Relaxed structures: As2Te3

Films of As2Te3 with (100) faces were cut to different thicknesses. Each has the bulk's composition, and bare surfaces. The in-plane lattice was held at the bulk's, and all atoms relaxed.

As2Te3 (C2/m), relaxed in PBE (GPAW):
{"group": "C2/m", "cell": {"a": 14.861, "b": 4.063, "c": 10.085, "beta": 95.83}, "sites": [["As", "4i", 0.1239, 0.5, 0.4396], ["As", "4i", 0.2051, 0, 0.1411], ["Te", "4i", 0.0403, 0, 0.2863], ["Te", "4i", 0.1292, 0.5, 0.9681], ["Te", "4i", 0.218, 0, 0.6636]]}

The (100) surface of As2Te3 (C2/m), 7.0 Å film, relaxed in PBE (GPAW):
10
Lattice="4.063 0 0 0 10.0858 0 0 0 19.2312" pbc="T T F"
Te 0 2.814 6.564
As 2.031 4.203 7.819
Te 2.031 9.569 7.82
As 0 1.083 8.963
Te 0 6.381 9.096
Te 2.031 2.903 10.135
As 2.031 8.202 10.269
As 0 5.081 11.412
Te 0 9.801 11.411
Te 2.031 6.471 12.668

The (100) surface of As2Te3 (C2/m), 13.9 Å film, relaxed in PBE (GPAW):
20
Lattice="4.063 0 0 0 10.0858 0 0 0 26.1989" pbc="T T F"
Te 0 2.791 6.29
As 2.031 4.185 7.533
Te 2.031 9.543 7.57
As 0 1.066 8.7
Te 0 6.343 8.869
Te 2.031 2.904 9.866
As 2.031 8.178 10.02
As 0 5.035 11.183
Te 0 9.796 11.154
Te 2.031 6.447 12.439
Te 2.031 2.037 13.76
As 0 3.449 15.016
Te 0 8.773 15.045
As 2.031 0.305 16.179
Te 2.031 5.579 16.333
Te 0 2.14 17.33
As 0 7.417 17.499
Te 2.031 9.027 18.629
As 2.031 4.299 18.666
Te 0 5.693 19.909

The (100) surface of As2Te3 (C2/m), 20.9 Å film, relaxed in PBE (GPAW):
30
Lattice="4.063 0 0 0 10.0858 0 0 0 33.1666" pbc="T T F"
Te 0 2.634 6
As 2.031 4.026 7.243
Te 2.031 9.388 7.276
As 0 0.906 8.41
Te 0 6.188 8.573
Te 2.031 2.746 9.578
As 2.031 8.018 9.728
As 0 4.875 10.884
Te 0 9.636 10.864
Te 2.031 6.292 12.139
Te 2.031 2.011 13.5
As 0 3.429 14.745
Te 0 8.756 14.79
As 2.031 0.287 15.923
Te 2.031 5.547 16.092
Te 0 2.136 17.075
As 0 7.395 17.244
As 2.031 4.254 18.421
Te 2.031 9.013 18.376
Te 0 5.672 19.667
Te 0 1.39 21.028
As 2.031 2.807 22.283
Te 2.031 8.132 22.303
As 0 9.75 23.439
Te 0 4.936 23.589
Te 2.031 1.495 24.594
As 2.031 6.777 24.757
As 0 3.656 25.924
Te 0 8.38 25.891
Te 2.031 5.049 27.167
